Crystal record: MnRhB2P2 (Pm)

MnRhB2P2 was modelled from MnIrB2P2 (Pm; itself made from RuB2 by substitution) by replacing Ir by Rh.

The geometry is from PBEsol (420 eV cutoff) under symmetry constraints. Single-point runs followed with r2SCAN. Values from the machine-learned potential PET-OMat-S follow a separate relaxation.

Computing times, on virtual CPUs of a shared Intel Xeon (Granite Rapids) server
Method | k-points | One run
PBEsol | 11×9×7 | 2.7 min on 4 CPUs
r2SCAN | 11×9×7 | 97 s on 6 CPUs
PET-OMat-S | n/a | under 1 s on 1 CPU
One run is the wall time to compute the 6-atom cell from scratch, at fixed geometry with those k-points, plus any analysis of its bands, orbitals and charges, which differs between methods.

A machine-learned potential finds that this structure, once disturbed, distorts and gains at least 8 meV per atom. The density of states is a broadened average over interpolated bands, and can be 20% or more from the value at the Fermi level itself. The formation energy's elemental references include antiferromagnetic fcc Mn and orthorhombic P. Bulk MnRhB2P2 was computed with parallel spins. At its relaxed geometry under PBEsol, the lower of two antiparallel starts ends about 15 meV per magnetic atom higher, and no other order was tried.

The crystal is monoclinic (Pm). Its primitive cell in fractional coordinates:
a, b, c = 3.108, 4.258, 5.171 Å; α, β, γ = 75.08°, 90°, 90°
B 0.5 0.6146 0.69
B 0 0.3746 0.2408
P 0 0.3247 0.8521
P 0.5 0.7356 0.2669
Mn 0 0.7958 0.9384
Rh 0.5 0.1547 0.5119

Property | PBEsol | PET-OMat-S | r2SCAN
Formation energy (eV/atom) | −0.167 | −0.129 | n/a
Spin moment per atom (μB) | 0.32 | n/a | 0.37
Volume per atom (Å³) | 11.02 | 11.14 | n/a
Bulk modulus (GPa) | n/a | 190 | n/a
Density of states at E_F (states/eV per atom) | 0.37 | n/a | 0.21

It has no band gap in PBEsol.

At 0 K, PET-OMat-S finds it unstable, with imaginary vibration in a supercell of 48 atoms (down to 60i cm⁻¹).